Relaxed structures: TaMo2CrN4

One point defect at a time was put into TaMo2CrN4: Cr vacancy; Ta-on-Cr antisite. The perfect cell has 32 atoms. Its lattice was held, and the atoms relaxed.

TaMo2CrN4 (P3m1), relaxed in PBEsol (Quantum ESPRESSO) (doubtful):
{"group": "P3m1", "cell": {"a": 2.836, "c": 10.999}, "sites": [["Cr", "1a", 0, 0, 0.0032], ["Mo", "1a", 0, 0, 0.2411], ["Mo", "1a", 0, 0, 0.4985], ["N", "1b", "1/3", "2/3", 0.6288], ["N", "1b", "1/3", "2/3", 0.8878], ["N", "1c", "2/3", "1/3", 0.1167], ["N", "1c", "2/3", "1/3", 0.3647], ["Ta", "1a", 0, 0, 0.7592]]}

A neutral Cr vacancy in TaMo2CrN4 (P3m1), 32-atom cell, spin-polarized, relaxed in PBEsol (Quantum ESPRESSO) (doubtful):
{"group": "P3m1", "cell": {"a": 5.672, "c": 10.999}, "sites": [["Cr", "3d", 0.032, 0.516, 0.9997], ["Mo", "1a", 0, 0, 0.5011], ["Mo", "1a", 0, 0, 0.7665], ["Mo", "3d", 0.5025, 0.005, 0.7588], ["Mo", "3d", 0.5028, 0.0056, 0.5013], ["N", "1b", "1/3", "2/3", 0.6361], ["N", "1b", "1/3", "2/3", 0.8798], ["N", "1c", "2/3", "1/3", 0.1081], ["N", "1c", "2/3", "1/3", 0.3724], ["N", "3d", 0.1662, 0.3324, 0.3711], ["N", "3d", 0.1726, 0.3452, 0.1135], ["N", "3d", 0.3309, 0.1655, 0.6369], ["N", "3d", 0.3406, 0.1703, 0.8798], ["Ta", "1a", 0, 0, 0.2321], ["Ta", "3d", 0.0003, 0.5002, 0.2409]]}

A neutral Ta-on-Cr antisite in TaMo2CrN4 (P3m1), 32-atom cell, relaxed in PBEsol (Quantum ESPRESSO) (doubtful):
{"group": "P3m1", "cell": {"a": 5.672, "c": 10.999}, "sites": [["Cr", "3d", 0.3124, 0.1562, 0.9972], ["Mo", "1b", "1/3", "2/3", 0.5023], ["Mo", "1b", "1/3", "2/3", 0.7531], ["Mo", "3d", 0.3264, 0.1632, 0.5016], ["Mo", "3d", 0.3343, 0.1672, 0.7559], ["N", "1a", 0, 0, 0.1158], ["N", "1a", 0, 0, 0.3713], ["N", "1c", "2/3", "1/3", 0.6329], ["N", "1c", "2/3", "1/3", 0.8863], ["N", "3d", 0.1636, 0.3271, 0.877], ["N", "3d", 0.1664, 0.3328, 0.6329], ["N", "3d", 0.5008, 0.0016, 0.3734], ["N", "3d", 0.5019, 0.0038, 0.116], ["Ta", "1b", "1/3", "2/3", 0.2472], ["Ta", "1b", "1/3", "2/3", 0.9979], ["Ta", "3d", 0.3349, 0.1675, 0.2438]]}
